Sb6Se6Te2S (Cm)

Sb6Se6Te2S was derived from Sb2Se2Te (R3m) by replacing 33.3% of the Te by S in an ordered pattern.

VASP relaxed the cell in HSE06+D3, with PBE PAW potentials (S, Se, Sb_GW, Te_GW), a 370 eV cutoff, Gaussian smearing of 0.02 eV, 25% exact exchange screened at 0.2 1/Å, and energies, forces and stresses corrected to twice the k-points along each axis by r2SCAN's change. A copy was also relaxed with r2SCAN+D3(BJ) (VASP) and the machine-learned potential MACE-MPA-0+D3(BJ).

Computing times, on virtual CPUs of a shared Intel Xeon server
Method | k-points | One run
HSE06+D3 (VASP) | 3×3×2 | 5.2 min on 16 CPUs
r2SCAN+D3(BJ) (VASP) | 5×5×3 | 7.4 min on 2 CPUs
mTASK (VASP) | 5×5×3 | 6 min on 2 CPUs
HSEsol (VASP) | 3×3×2 | 6.8 min on 12 CPUs
G0W0@HSE06 (VASP) | 2×2×1 | 32 min on 16 CPUs
evGW@r2SCAN (VASP) | 2×2×1 | 32 min on 16 CPUs
MACE-MPA-0+D3(BJ) | n/a | under 1 s on 1 CPU
One run is the wall time to compute the 15-atom cell from scratch, at fixed geometry with those k-points, plus any analysis of its bands, orbitals and charges, which differs between methods. Semilocal runs correct the energies, forces and stresses of HSE06+D3 (VASP) for a coarse k-mesh, and a single run's time leaves them out.

Spin-orbit coupling is left out of the properties listed below, though the crystal holds Sb and Te. The formation energy's elemental references include the S8 molecule. HSE06+D3 (VASP): In tests on layered crystals, this functional mostly had a layer's own lattice within 1%, but put the layers 2 to 3% too far apart. The HSE06+D3 k-mesh is coarse, which can put its gap about 0.05 eV off.

The crystal is monoclinic, Cm (No. 8), with a = 7.007 Å, b = 12.138 Å, c = 10.150 Å, β = 103.2°. Its sites are Se 4b (0.063, 0.3298, 0.1781), 2a (0.055, 0, 0.1841), 2a (0.839, 0, 0.5195), 4b (0.339, 0.1630, 0.5196); Sb 4b (0.170, 0.1636, 0.9926), 2a (0.652, 0, 0.9907), 4b (0.456, 0.3348, 0.3643), 2a (0.454, 0, 0.3696); S 2a (0.288, 0, 0.8572); Te 4b (0.271, 0.3328, 0.8125).

Property | HSE06+D3 | r2SCAN+D3(BJ) | MACE-MPA-0+D3(BJ)
Band gap (eV) | 0.53 | 0.35 | n/a
Formation energy (eV/atom) | n/a | −0.248 | −0.273
Volume per atom (Å³) | 28.02 | 28.14 | 27.32
Bulk modulus (GPa) | n/a | n/a | 30

In HSE06+D3 the gap is direct in this ordered cell. evGW@r2SCAN tends to overestimate gaps. The self-consistent evGW@r2SCAN in the program VASP gives a band gap of 0.46 eV.

At 0 K, MACE-MPA-0+D3(BJ) finds no imaginary vibration in a supercell of 60 atoms.